Relaxed structures: Li6Hf2O7

A uniaxial stress strained Li6Hf2O7 along [100]. Positive strain is tensile. Indices refer to the conventional cell of the ordered crystal (C2/c). The atoms and the rest of the lattice relaxed, so that the only stress is the imposed one.

Li6Hf2O7 (C2/c), -2.4% uniaxial strain along [100], relaxed in PBE (VASP):
{"group": "C2/c", "cell": {"a": 10.176, "b": 6.021, "c": 10.216, "beta": 99.98}, "sites": [["Hf", "8f", 0.1852, 0.3783, 0.8649], ["Li", "8f", 0.0613, 0.1461, 0.5854], ["Li", "8f", 0.0667, 0.4035, 0.1032], ["Li", "8f", 0.2048, 0.1278, 0.3961], ["O", "4e", 0, 0.3505, 0.75], ["O", "8f", 0.1224, 0.3787, 0.4772], ["O", "8f", 0.131, 0.1344, 0.002], ["O", "8f", 0.2492, 0.1091, 0.7562]]}

Li6Hf2O7 (C2/c), -1.2% uniaxial strain along [100], relaxed in PBE (VASP):
{"group": "C2/c", "cell": {"a": 10.301, "b": 6.0, "c": 10.201, "beta": 100.21}, "sites": [["Hf", "8f", 0.1844, 0.3779, 0.8647], ["Li", "8f", 0.0613, 0.1452, 0.585], ["Li", "8f", 0.0668, 0.4021, 0.1027], ["Li", "8f", 0.2058, 0.1289, 0.3954], ["O", "4e", 0, 0.3483, 0.75], ["O", "8f", 0.1219, 0.3784, 0.477], ["O", "8f", 0.1323, 0.1336, 0.0021], ["O", "8f", 0.2497, 0.3893, 0.2443]]}

Li6Hf2O7 (C2/c), +1.2% uniaxial strain along [100], relaxed in PBE (VASP):
{"group": "C2/c", "cell": {"a": 10.552, "b": 5.961, "c": 10.163, "beta": 100.5}, "sites": [["Hf", "8f", 0.1826, 0.3769, 0.3644], ["Li", "8f", 0.0626, 0.1436, 0.085], ["Li", "8f", 0.0667, 0.3998, 0.6019], ["Li", "8f", 0.2074, 0.1304, 0.8943], ["O", "4e", 0, 0.346, 0.25], ["O", "8f", 0.1212, 0.3779, 0.9767], ["O", "8f", 0.1348, 0.1324, 0.5024], ["O", "8f", 0.2487, 0.3873, 0.7453]]}

Li6Hf2O7 (C2/c), +2.4% uniaxial strain along [100], relaxed in PBE (VASP):
{"group": "C2/c", "cell": {"a": 10.677, "b": 5.944, "c": 10.143, "beta": 100.59}, "sites": [["Hf", "8f", 0.1818, 0.3762, 0.3642], ["Li", "8f", 0.0644, 0.1427, 0.0855], ["Li", "8f", 0.0665, 0.3987, 0.6014], ["Li", "8f", 0.2081, 0.1309, 0.8938], ["O", "4e", 0, 0.3456, 0.25], ["O", "8f", 0.1209, 0.3777, 0.9767], ["O", "8f", 0.1362, 0.1319, 0.5027], ["O", "8f", 0.2489, 0.3866, 0.746]]}

Li6Hf2O7 (C2/c), +2.4% uniaxial strain along [100], other dimensions held, relaxed in PBE (VASP):
{"group": "C2/c", "cell": {"a": 10.677, "b": 5.98, "c": 10.191, "beta": 100.62}, "sites": [["Hf", "8f", 0.1821, 0.3762, 0.364], ["Li", "8f", 0.0644, 0.1435, 0.0847], ["Li", "8f", 0.0666, 0.3994, 0.6012], ["Li", "8f", 0.2081, 0.1307, 0.8942], ["O", "4e", 0, 0.3466, 0.25], ["O", "8f", 0.1213, 0.3787, 0.9762], ["O", "8f", 0.1363, 0.1328, 0.5025], ["O", "8f", 0.2493, 0.3872, 0.7462]]}
